Computed properties of Ta2MoIr8Ni (P3m1)

Ta2MoIr8Ni was derived from Ta2MoCo8Ni (P3m1; itself made from TaCo3 by substitution) by replacing Co by Ir.

r2SCAN: meta-GGA DFT (VASP), gave the structure
PBEsol: plane-wave DFT (VASP), relaxed for itself
PET-OMat-S: machine-learned potential, relaxed for itself
SOGGA: plane-wave DFT (VASP), at the r2SCAN geometry

Computing times, on virtual CPUs of a shared Intel Xeon server
Method | k-points | One run
r2SCAN (VASP) | 8×8×4 | not given
r2SCAN (GPAW) | 8×8×4 | 23 min on 8 CPUs
PBEsol (VASP) | 8×8×4 | not given
SOGGA (VASP) | 8×8×4 | not given
PET-OMat-S | n/a | under 1 s on 1 CPU
One run is the wall time to compute the 12-atom cell from scratch, at fixed geometry with those k-points, plus any analysis of its bands, orbitals and charges, which differs between methods.

A machine-learned potential finds that this structure, once disturbed, distorts and gains at least 128 meV per atom. The properties listed below are for a state with no moment on Ni. SOGGA is a GGA for solids, which keeps the gradient expansion to second order. The density of states is a broadened average over interpolated bands, and can be 20% or more from the value at the Fermi level itself.

The crystal is trigonal (P3m1). Its primitive cell in fractional coordinates:
a, b, c = 5.148, 5.148, 7.976 Å; α, β, γ = 90°, 90°, 120°
Ir 0 0 0.4998
Ir 0.1696 0.3392 0.76
Ir 0.1696 0.8304 0.76
Ir 0.6608 0.8304 0.76
Ir 0.8295 0.6589 0.2401
Ir 0.8295 0.1705 0.2401
Ir 0.3411 0.1705 0.2401
Ir 0.6667 0.3333 0.5367
Ni 0 0 0.0022
Mo 0.3333 0.6667 0.4661
Ta 0.3333 0.6667 0.0962
Ta 0.6667 0.3333 0.899

Property | r2SCAN | PBEsol | PET-OMat-S | SOGGA
Formation energy (eV/atom) | −0.112 | −0.080 | −0.085 | n/a
Volume per atom (Å³) | 15.26 | 15.02 | 15.46 | n/a
Density of states within 0.4 eV of E_F (states/eV per atom) | 0.75 | 0.81 | n/a | 0.82

It has no band gap in r2SCAN, and the states at the Fermi level are mainly Ir d.

At 0 K, PET-OMat-S finds it unstable, with imaginary vibration at the zone centre (down to 101i cm⁻¹).